Relaxed structures: Ge2Sb2Te5

Films of Ge2Sb2Te5 were cut with (100) or (110) faces. Each has the bulk's composition, and bare surfaces. Indices refer to the conventional cell of the ordered crystal (P-1). On the tetragonal axes of the simpler crystal in which Sb and Ge aren't told apart, (100) is of the type {101} and (110) is of the type {101}. The in-plane lattice was held at the bulk's, and all atoms relaxed.

Ge2Sb2Te5 (P-1), relaxed in PBEsol (GPAW):
{"group": "P-1", "cell": {"a": 5.993, "b": 7.276, "c": 7.34, "alpha": 79.66, "beta": 65.98, "gamma": 65.7}, "sites": [["Ge", "2i", 0.0767, 0.2145, 0.6231], ["Sb", "2i", 0.3049, 0.6107, 0.7785], ["Te", "1a", 0, 0, 0], ["Te", "2i", 0.1983, 0.3957, 0.2092], ["Te", "2i", 0.396, 0.8148, 0.3908]]}

The (100) surface of Ge2Sb2Te5 (P-1), 10.2 Å film, relaxed in PBEsol (GPAW):
18
Lattice="7.3496 -0.0183 0 -1.302 7.1639 0 0 0 22.1299" pbc="T T F"
Te 3.819 0.748 6.594
Sb 0.236 6.372 7.182
Te 4.789 4.518 7.477
Te -0.063 1.384 7.985
Ge 2.55 2.814 8.255
Ge 3.835 6.805 8.732
Te 1.241 5.196 9.561
Sb 5.984 3.598 9.914
Te 3.62 1.731 10.557
Te 4.928 5.804 11.573
Sb 2.564 3.937 12.216
Te -0.042 2.357 12.569
Ge 4.713 0.73 13.398
Ge 5.998 4.72 13.875
Te 1.261 6.169 14.145
Te 3.759 3.017 14.653
Sb 0.963 1.181 14.948
Te 4.729 6.787 15.535

The (110) surface of Ge2Sb2Te5 (P-1), 10.1 Å film, relaxed in PBEsol (GPAW):
18
Lattice="7.2732 0.0012 0 -1.1474 7.2595 0 0 0 22.1897" pbc="T T F"
Te 4.842 2.148 6.543
Ge -0.186 3.553 7.419
Te 2.278 5.461 7.51
Te 1.237 1.364 8.163
Sb 4.733 7.009 8.212
Sb 3.496 3.166 8.79
Te 6.087 4.764 9.713
Ge 1.24 6.502 9.976
Te 4.81 0.825 10.586
Te 2.307 4.285 11.604
Ge 4.73 5.868 12.214
Te 1.029 0.346 12.477
Sb 3.621 1.944 13.4
Te 5.879 3.746 14.027
Sb 1.236 5.361 13.978
Te 3.691 6.909 14.68
Ge 0.03 1.556 14.771
Te 2.274 2.962 15.647
